Crystal record: Re2SSe2Te (P-3m1)

Re2SSe2Te was derived from Mo2SSe2Te (P-3m1; itself made from MoS2 by substitution) by replacing Mo by Re.

Method
The geometry is from PBE+D3(BJ) (VASP, 450 eV cutoff) under symmetry constraints.

Computing times, on virtual CPUs of a shared server
Method | k-points | One run
PBE+D3(BJ) (VASP) | 12×12×1 | 6.3 min on 4 CPUs
One run is the wall time to compute the 12-atom cell from scratch, at fixed geometry with those k-points, plus any analysis of its bands, orbitals and charges, which differs between methods.

A machine-learned potential finds that this structure, once disturbed, distorts and gains at least 69 meV per atom. The density of states is a broadened average over interpolated bands, and can be 20% or more from the value at the Fermi level itself. The formation energy's elemental references include the S8 molecule. The spins were started parallel, and another order may lie lower.

Structure
data_Re2SSe2Te
_symmetry_space_group_name_H-M 'P-3m1'
_symmetry_Int_Tables_number 164
_cell_length_a 3.283
_cell_length_b 3.283
_cell_length_c 25.465
_cell_angle_alpha 90
_cell_angle_beta 90
_cell_angle_gamma 120
loop_
_atom_site_label
_atom_site_fract_x
_atom_site_fract_y
_atom_site_fract_z
S1 0.3333 0.6667 0.4432
Se1 0.6667 0.3333 0.0593
Se2 0.3333 0.6667 0.3201
Re1 0.3333 0.6667 0.1226
Re2 0.6667 0.3333 0.3871
Te1 0.6667 0.3333 0.2017

Properties
Formation energy (eV/atom): PBE+D3(BJ) gives −0.084
Spin moment per atom (μB): PBE+D3(BJ) gives 0.07
Volume per atom (Å³): PBE+D3(BJ) gives 19.81
Density of states within 0.4 eV of E_F (states/eV per atom): PBE+D3(BJ) gives 0.72

It has no band gap in PBE+D3(BJ), and the states at the Fermi level are mainly Re d.